Crystal record: NiTa2Ge2 (C2/m)

NiTa2Ge2 was modelled from NiTi2Ge2 (C2/m) by replacing Ti by Ta.

How was it computed?
The geometry is from r2SCAN (VASP, 500 eV cutoff) under symmetry constraints. Values from PBEsol (GPAW) and the machine-learned potential SevenNet-l3i5 follow a separate relaxation.

Computing times, on virtual CPUs of a shared Intel Xeon server
Method | k-points | One run
r2SCAN (VASP) | 9×9×4 | not given
r2SCAN (GPAW) | 9×9×4 | 13 min on 8 CPUs
PBEsol (GPAW) | 9×9×4 | 3.7 min on 8 CPUs
SevenNet-l3i5 | n/a | under 1 s on 1 CPU
One run is the wall time to compute the 10-atom cell from scratch, at fixed geometry with those k-points, plus any analysis of its bands, orbitals and charges, which differs between methods.

The properties listed below are for a state with no moment on Ni. The density of states is a broadened average over interpolated bands, and can be 20% or more from the value at the Fermi level itself.

Where are the atoms?
{"space_group": "C2/m (No. 12)", "abc_angstrom": [9.713, 3.743, 9.3], "angles": [90, 117.87, 90], "sites": [["Ta", "4i", 0.0194, 0, 0.1781], ["Ta", "4i", 0.1946, 0, 0.6083], ["Ni", "4i", 0.297, 0, 0.1627], ["Ge", "4i", 0.6507, 0, 0.0609], ["Ge", "4i", 0.5333, 0, 0.3868]]}

What does the calculation predict?
Method | Formation energy (eV/atom) | Volume per atom (Å³) | Bulk modulus (GPa) | Density of states at E_F (states/eV per atom)
r2SCAN | −0.332 | 14.95 | n/a | 0.22
PBEsol | −0.385 | 14.82 | n/a | 0.26
SevenNet-l3i5 | −0.318 | 15.40 | 186 | n/a

It has no band gap in r2SCAN, and the states at the Fermi level are mainly Ta d and Ni d.

What is known of its stability?
At 0 K, SevenNet-l3i5 finds no imaginary vibration in a supercell of 40 atoms.